Relaxed structures: Pb7Bi4Se13

A uniaxial stress strained Pb7Bi4Se13 along [100]. Positive strain is tensile. The atoms and the rest of the lattice relaxed, so that the only stress is the imposed one.

Pb7Bi4Se13 (C2/m), relaxed in PBEsol (VASP):
{"group": "C2/m", "cell": {"a": 13.998, "b": 4.206, "c": 23.439, "beta": 96.73}, "sites": [["Bi", "4i", 0.0593, 0, 0.3767], ["Bi", "4i", 0.2423, 0, 0.0859], ["Pb", "2b", 0, 0.5, 0], ["Pb", "4i", 0.0196, 0, 0.8364], ["Pb", "4i", 0.1475, 0.5, 0.5409], ["Pb", "4i", 0.2356, 0, 0.7155], ["Se", "2c", 0, 0, 0.5], ["Se", "4i", 0.0792, 0.5, 0.6528], ["Se", "4i", 0.119, 0, 0.2679], ["Se", "4i", 0.1191, 0.5, 0.1183], ["Se", "4i", 0.1334, 0, 0.9602], ["Se", "4i", 0.1516, 0.5, 0.8056], ["Se", "4i", 0.2078, 0.5, 0.4093]]}

Pb7Bi4Se13 (C2/m), relaxed in LDA (CP2K):
{"group": "C2/m", "cell": {"a": 13.842, "b": 4.164, "c": 23.125, "beta": 96.92}, "sites": [["Bi", "4i", 0.0583, 0, 0.3771], ["Bi", "4i", 0.2417, 0, 0.086], ["Pb", "2b", 0, 0.5, 0], ["Pb", "4i", 0.0222, 0, 0.8374], ["Pb", "4i", 0.1473, 0.5, 0.5414], ["Pb", "4i", 0.2403, 0, 0.7154], ["Se", "2c", 0, 0, 0.5], ["Se", "4i", 0.0809, 0.5, 0.6529], ["Se", "4i", 0.1175, 0, 0.267], ["Se", "4i", 0.1181, 0.5, 0.1191], ["Se", "4i", 0.1316, 0, 0.9604], ["Se", "4i", 0.1492, 0.5, 0.8047], ["Se", "4i", 0.2098, 0.5, 0.4091]]}

Pb7Bi4Se13 (C2/m), -1% uniaxial strain along [100], relaxed in PBEsol (VASP):
{"group": "C2/m", "cell": {"a": 13.861, "b": 4.221, "c": 23.519, "beta": 96.71}, "sites": [["Bi", "4i", 0.0585, 0, 0.3767], ["Bi", "4i", 0.2421, 0, 0.0859], ["Pb", "2b", 0, 0.5, 0], ["Pb", "4i", 0.0197, 0, 0.8364], ["Pb", "4i", 0.1483, 0.5, 0.5407], ["Pb", "4i", 0.2358, 0, 0.7159], ["Se", "2c", 0, 0, 0.5], ["Se", "4i", 0.0809, 0.5, 0.6524], ["Se", "4i", 0.1178, 0, 0.2682], ["Se", "4i", 0.1184, 0.5, 0.1182], ["Se", "4i", 0.1335, 0, 0.9602], ["Se", "4i", 0.1522, 0.5, 0.8057], ["Se", "4i", 0.2074, 0.5, 0.4088]]}

Pb7Bi4Se13 (C2/m), -1% uniaxial strain along [100], relaxed in LDA (CP2K):
{"group": "C2/m", "cell": {"a": 13.704, "b": 4.179, "c": 23.201, "beta": 96.91}, "sites": [["Bi", "4i", 0.0574, 0, 0.3771], ["Bi", "4i", 0.2416, 0, 0.0858], ["Pb", "2b", 0, 0.5, 0], ["Pb", "4i", 0.0221, 0, 0.8374], ["Pb", "4i", 0.1482, 0.5, 0.5411], ["Pb", "4i", 0.2404, 0, 0.7159], ["Se", "2c", 0, 0, 0.5], ["Se", "4i", 0.0828, 0.5, 0.6524], ["Se", "4i", 0.1163, 0, 0.2673], ["Se", "4i", 0.1176, 0.5, 0.119], ["Se", "4i", 0.1317, 0, 0.9605], ["Se", "4i", 0.1497, 0.5, 0.8048], ["Se", "4i", 0.2092, 0.5, 0.4086]]}

Pb7Bi4Se13 (C2/m), -0.5% uniaxial strain along [100], relaxed in PBEsol (VASP):
{"group": "C2/m", "cell": {"a": 13.931, "b": 4.213, "c": 23.48, "beta": 96.72}, "sites": [["Bi", "4i", 0.0589, 0, 0.3767], ["Bi", "4i", 0.2422, 0, 0.0859], ["Pb", "2b", 0, 0.5, 0], ["Pb", "4i", 0.0196, 0, 0.8364], ["Pb", "4i", 0.1479, 0.5, 0.5408], ["Pb", "4i", 0.2357, 0, 0.7157], ["Se", "2c", 0, 0, 0.5], ["Se", "4i", 0.08, 0.5, 0.6526], ["Se", "4i", 0.1184, 0, 0.2681], ["Se", "4i", 0.1188, 0.5, 0.1182], ["Se", "4i", 0.1335, 0, 0.9602], ["Se", "4i", 0.1519, 0.5, 0.8056], ["Se", "4i", 0.2076, 0.5, 0.4091]]}

Pb7Bi4Se13 (C2/m), -0.5% uniaxial strain along [100], relaxed in LDA (CP2K):
{"group": "C2/m", "cell": {"a": 13.773, "b": 4.172, "c": 23.162, "beta": 96.91}, "sites": [["Bi", "4i", 0.0579, 0, 0.3771], ["Bi", "4i", 0.2417, 0, 0.0859], ["Pb", "2b", 0, 0.5, 0], ["Pb", "4i", 0.0221, 0, 0.8374], ["Pb", "4i", 0.1477, 0.5, 0.5412], ["Pb", "4i", 0.2403, 0, 0.7157], ["Se", "2c", 0, 0, 0.5], ["Se", "4i", 0.0819, 0.5, 0.6526], ["Se", "4i", 0.1169, 0, 0.2671], ["Se", "4i", 0.1179, 0.5, 0.119], ["Se", "4i", 0.1316, 0, 0.9605], ["Se", "4i", 0.1494, 0.5, 0.8048], ["Se", "4i", 0.2095, 0.5, 0.4089]]}

Pb7Bi4Se13 (C2/m), +0.5% uniaxial strain along [100], relaxed in PBEsol (VASP):
{"group": "C2/m", "cell": {"a": 14.071, "b": 4.198, "c": 23.396, "beta": 96.74}, "sites": [["Bi", "4i", 0.0597, 0, 0.3767], ["Bi", "4i", 0.2424, 0, 0.086], ["Pb", "2b", 0, 0.5, 0], ["Pb", "4i", 0.0197, 0, 0.8364], ["Pb", "4i", 0.1471, 0.5, 0.5411], ["Pb", "4i", 0.2356, 0, 0.7153], ["Se", "2c", 0, 0, 0.5], ["Se", "4i", 0.0782, 0.5, 0.6531], ["Se", "4i", 0.1194, 0.5, 0.1183], ["Se", "4i", 0.1195, 0, 0.2678], ["Se", "4i", 0.1334, 0, 0.9602], ["Se", "4i", 0.1513, 0.5, 0.8055], ["Se", "4i", 0.208, 0.5, 0.4096]]}

Pb7Bi4Se13 (C2/m), +0.5% uniaxial strain along [100], relaxed in LDA (CP2K):
{"group": "C2/m", "cell": {"a": 13.911, "b": 4.157, "c": 23.087, "beta": 96.92}, "sites": [["Bi", "4i", 0.0588, 0, 0.3771], ["Bi", "4i", 0.2417, 0, 0.086], ["Pb", "2b", 0, 0.5, 0], ["Pb", "4i", 0.0224, 0, 0.8375], ["Pb", "4i", 0.1468, 0.5, 0.5415], ["Pb", "4i", 0.2403, 0, 0.7151], ["Se", "2c", 0, 0, 0.5], ["Se", "4i", 0.08, 0.5, 0.6531], ["Se", "4i", 0.118, 0, 0.2668], ["Se", "4i", 0.1184, 0.5, 0.1191], ["Se", "4i", 0.1315, 0, 0.9604], ["Se", "4i", 0.1491, 0.5, 0.8047], ["Se", "4i", 0.21, 0.5, 0.4094]]}

Pb7Bi4Se13 (C2/m), +1% uniaxial strain along [100], relaxed in PBEsol (VASP):
{"group": "C2/m", "cell": {"a": 14.141, "b": 4.19, "c": 23.356, "beta": 96.74}, "sites": [["Bi", "4i", 0.0601, 0, 0.3766], ["Bi", "4i", 0.2424, 0, 0.086], ["Pb", "2b", 0, 0.5, 0], ["Pb", "4i", 0.0198, 0, 0.8364], ["Pb", "4i", 0.1467, 0.5, 0.5412], ["Pb", "4i", 0.2357, 0, 0.7151], ["Se", "2c", 0, 0, 0.5], ["Se", "4i", 0.0773, 0.5, 0.6533], ["Se", "4i", 0.1196, 0.5, 0.1184], ["Se", "4i", 0.12, 0, 0.2676], ["Se", "4i", 0.1333, 0, 0.9602], ["Se", "4i", 0.1511, 0.5, 0.8055], ["Se", "4i", 0.2082, 0.5, 0.4098]]}

Pb7Bi4Se13 (C2/m), +1% uniaxial strain along [100], relaxed in LDA (CP2K):
{"group": "C2/m", "cell": {"a": 13.981, "b": 4.149, "c": 23.05, "beta": 96.93}, "sites": [["Bi", "4i", 0.0591, 0, 0.3771], ["Bi", "4i", 0.2417, 0, 0.086], ["Pb", "2b", 0, 0.5, 0], ["Pb", "4i", 0.0226, 0, 0.8375], ["Pb", "4i", 0.1464, 0.5, 0.5417], ["Pb", "4i", 0.2405, 0, 0.7149], ["Se", "2c", 0, 0, 0.5], ["Se", "4i", 0.0791, 0.5, 0.6533], ["Se", "4i", 0.1184, 0, 0.2667], ["Se", "4i", 0.1187, 0.5, 0.1192], ["Se", "4i", 0.1315, 0, 0.9604], ["Se", "4i", 0.1489, 0.5, 0.8047], ["Se", "4i", 0.2103, 0.5, 0.4097]]}

Pb7Bi4Se13 (C2/m), +1% uniaxial strain along [100], other dimensions held, relaxed in PBEsol (VASP):
{"group": "C2/m", "cell": {"a": 14.141, "b": 4.206, "c": 23.443, "beta": 96.79}, "sites": [["Bi", "4i", 0.0602, 0, 0.3767], ["Bi", "4i", 0.2426, 0, 0.086], ["Pb", "2b", 0, 0.5, 0], ["Pb", "4i", 0.0197, 0, 0.8366], ["Pb", "4i", 0.1466, 0.5, 0.5413], ["Pb", "4i", 0.236, 0, 0.7149], ["Se", "2c", 0, 0, 0.5], ["Se", "4i", 0.0773, 0.5, 0.6529], ["Se", "4i", 0.1198, 0.5, 0.118], ["Se", "4i", 0.1199, 0, 0.2679], ["Se", "4i", 0.1332, 0, 0.9601], ["Se", "4i", 0.1509, 0.5, 0.8058], ["Se", "4i", 0.2083, 0.5, 0.4097]]}

Pb7Bi4Se13 (C2/m), +1% uniaxial strain along [100], other dimensions held, relaxed in LDA (CP2K):
{"group": "C2/m", "cell": {"a": 13.981, "b": 4.164, "c": 23.129, "beta": 96.99}, "sites": [["Bi", "4i", 0.0592, 0, 0.3771], ["Bi", "4i", 0.2419, 0, 0.086], ["Pb", "2b", 0, 0.5, 0], ["Pb", "4i", 0.0226, 0, 0.8377], ["Pb", "4i", 0.1463, 0.5, 0.5418], ["Pb", "4i", 0.2409, 0, 0.7147], ["Se", "2c", 0, 0, 0.5], ["Se", "4i", 0.079, 0.5, 0.653], ["Se", "4i", 0.1182, 0, 0.267], ["Se", "4i", 0.119, 0.5, 0.1189], ["Se", "4i", 0.1314, 0, 0.9603], ["Se", "4i", 0.1487, 0.5, 0.805], ["Se", "4i", 0.2104, 0.5, 0.4095]]}
